Relaxed structures: Zn4STe3

In Zn4STe3, one S atom in 4 was replaced by P or Cl. All runs used one cell of 32 atoms, in which the atoms and the lattice relaxed.

Zn4STe3 (I-42m), relaxed in r2SCAN (VASP):
{"group": "I-42m", "cell": {"a": 5.937, "c": 11.823}, "sites": [["S", "2b", 0, 0, 0.5], ["Te", "2a", 0, 0, 0], ["Te", "4d", 0, 0.5, 0.25], ["Zn", "8i", 0.2292, 0.2292, 0.6173]]}

P substituting for S in Zn4STe3 (I-42m), 1 in 4, relaxed in r2SCAN (VASP):
{"group": "I-4m2", "cell": {"a": 8.35, "c": 23.833}, "sites": [["P", "2a", 0, 0, 0], ["S", "2b", 0, 0, 0.5], ["S", "2c", 0, 0.5, 0.25], ["S", "2d", 0, 0.5, 0.75], ["Te", "4e", 0, 0, 0.2486], ["Te", "4f", 0, 0.5, 0.0013], ["Te", "16j", 0.2483, 0.2499, 0.3748], ["Zn", "8i", 0, 0.222, 0.0579], ["Zn", "8i", 0, 0.2312, 0.558], ["Zn", "8i", 0, 0.2689, 0.3078], ["Zn", "8i", 0, 0.272, 0.8093]]}

P substituting for S in Zn4STe3 (I-42m), 1 in 4, relaxed in PBEsol (VASP):
{"group": "I-4m2", "cell": {"a": 8.3, "c": 23.667}, "sites": [["P", "2a", 0, 0, 0], ["S", "2b", 0, 0, 0.5], ["S", "2c", 0, 0.5, 0.25], ["S", "2d", 0, 0.5, 0.75], ["Te", "4e", 0, 0, 0.2482], ["Te", "4f", 0, 0.5, 0.0015], ["Te", "16j", 0.2479, 0.2498, 0.3749], ["Zn", "8i", 0, 0.2223, 0.058], ["Zn", "8i", 0, 0.2311, 0.5578], ["Zn", "8i", 0, 0.2686, 0.3075], ["Zn", "8i", 0, 0.2727, 0.8094]]}

Cl substituting for S in Zn4STe3 (I-42m), 1 in 4, relaxed in r2SCAN (VASP):
{"group": "I-4m2", "cell": {"a": 8.466, "c": 23.745}, "sites": [["Cl", "2a", 0, 0, 0], ["S", "2b", 0, 0, 0.5], ["S", "2c", 0, 0.5, 0.25], ["S", "2d", 0, 0.5, 0.75], ["Te", "4e", 0, 0, 0.2489], ["Te", "4f", 0, 0.5, 0.5019], ["Te", "16j", 0.2469, 0.2491, 0.626], ["Zn", "8i", 0, 0.2264, 0.5587], ["Zn", "8i", 0, 0.2506, 0.0638], ["Zn", "8i", 0, 0.2691, 0.3071], ["Zn", "8i", 0, 0.2706, 0.8079]]}

Cl substituting for S in Zn4STe3 (I-42m), 1 in 4, relaxed in PBEsol (VASP):
{"group": "I-4m2", "cell": {"a": 8.409, "c": 23.558}, "sites": [["Cl", "2a", 0, 0, 0], ["S", "2b", 0, 0, 0.5], ["S", "2c", 0, 0.5, 0.25], ["S", "2d", 0, 0.5, 0.75], ["Te", "4e", 0, 0, 0.2491], ["Te", "4f", 0, 0.5, 0.5023], ["Te", "16j", 0.247, 0.2492, 0.6261], ["Zn", "8i", 0, 0.2259, 0.5588], ["Zn", "8i", 0, 0.2498, 0.0634], ["Zn", "8i", 0, 0.2696, 0.3071], ["Zn", "8i", 0, 0.2707, 0.8078]]}
